Relaxed structures: AlAs

In strained AlAs, one Al atom in 16 was replaced by Ga, Sn or Hg. All runs used one cell of 32 atoms, in which the atoms and the lattice normal to the strained plane relaxed.

AlAs (Cmc21), under -1% of biaxial strain in the (10-10) plane, relaxed in PBEsol (VASP):
{"group": "Cmc2_1", "cell": {"a": 3.971, "b": 6.988, "c": 6.527}, "sites": [["Al", "4a", 0, 0.3327, 0.9999], ["As", "4a", 0, 0.3358, 0.6241]]}

Ga substituting for Al in AlAs (Cmc21), under -1% of biaxial strain in the (10-10) plane, 1 in 16, relaxed in PBEsol (VASP):
32
Lattice="0 6.5267 -6.9846 0 6.5267 6.9846 7.9411 6.5267 0" pbc="T T T"
As 5.956 10.597 -5.837
Al 3.969 9.791 -4.659
As 7.938 13.863 -4.644
Al 3.971 6.525 -2.32
As 0.001 10.6 -2.346
As 3.972 10.601 -2.344
As 7.94 10.601 -2.344
Al 3.974 13.052 -2.327
Al 7.938 13.052 -2.327
Al 1.985 3.263 -1.169
Al 1.985 9.789 -1.169
Al 5.956 9.788 -1.166
Al 5.956 16.318 -1.171
As 1.983 7.337 -1.149
As 5.956 7.336 -1.142
As 5.956 13.866 -1.146
As 1.984 4.074 1.147
As 1.986 10.601 1.147
As 5.956 10.602 1.147
Al 1.985 6.526 1.167
Ga 5.956 6.517 1.169
Al 1.985 13.052 1.167
Al 5.956 13.054 1.169
As 0 7.338 2.348
As 3.973 7.336 2.341
Al 0.002 9.791 2.325
Al 3.972 9.789 2.322
Al 7.939 9.789 2.322
As 3.97 13.865 2.348
As 3.969 10.6 4.638
Al 0 6.525 4.664
As 1.988 7.337 5.835

Sn substituting for Al in AlAs (Cmc21), under -1% of biaxial strain in the (10-10) plane, 1 in 16, relaxed in PBEsol (VASP):
32
Lattice="0 6.5287 -7.0818 0 6.5247 7.078 7.9411 6.5267 -0.0019" pbc="T T T"
As 5.956 10.449 -5.919
Al 3.943 9.761 -4.712
As 0.148 7.401 -4.573
As 0.016 4.08 -2.396
Al 3.933 6.521 -2.41
As 0.001 10.602 -2.374
As 3.955 10.607 -2.398
Al 0.025 6.524 -2.299
Al 3.946 13.05 -2.301
As 5.956 7.397 -1.382
Al 1.983 3.264 -1.186
Al 1.987 9.79 -1.188
Al 5.956 9.833 -1.223
As 5.956 13.843 -1.151
Al 5.956 16.299 -1.206
As 2.013 7.34 -1.134
As 1.998 4.071 1.142
As 1.972 10.598 1.14
As 5.956 10.56 1.146
Al 1.983 6.518 1.176
Sn 5.956 6.577 1.167
Al 1.987 13.044 1.174
Al 5.956 13.035 1.18
Al 0.022 3.309 2.372
As 0.007 7.31 2.354
Al 0.028 9.759 2.368
Al 3.948 9.836 2.37
As 3.964 13.837 2.352
As 3.823 7.399 2.506
Al 0.038 6.519 4.67
As 3.969 10.599 4.706
As 1.957 7.338 5.946

Hg substituting for Al in AlAs (Cmc21), under -1% of biaxial strain in the (10-10) plane, 1 in 16, relaxed in PBEsol (VASP):
32
Lattice="0 6.52 -7.0368 0 6.5334 7.0491 7.9411 6.5267 0.0062" pbc="T T T"
As 5.956 10.443 -5.877
Al 3.965 9.743 -4.677
As 0.076 7.403 -4.591
As 0.014 4.081 -2.375
Al 3.974 6.531 -2.362
As 3.956 10.608 -2.369
Al 0.034 6.528 -2.329
Al 3.936 13.055 -2.323
As 7.932 17.137 -2.327
As 5.956 7.399 -1.273
Al 1.985 3.27 -1.168
Al 1.985 9.796 -1.161
Al 5.956 9.821 -1.186
As 5.956 13.824 -1.164
Al 5.956 16.273 -1.154
As 2.013 7.346 -1.131
Hg 5.956 6.49 1.149
As 2.005 4.081 1.156
Al 2.025 6.526 1.177
As 1.965 10.608 1.162
As 5.956 10.593 1.162
Al 5.956 13.048 1.17
Al 1.945 13.053 1.183
Al 0.017 3.307 2.374
As 0.022 7.303 2.353
Al 0.005 9.749 2.366
Al 3.953 9.834 2.38
As 3.949 13.83 2.359
As 3.895 7.41 2.452
As 3.98 10.617 4.71
Al 7.937 13.064 4.687
As 1.957 7.352 5.912
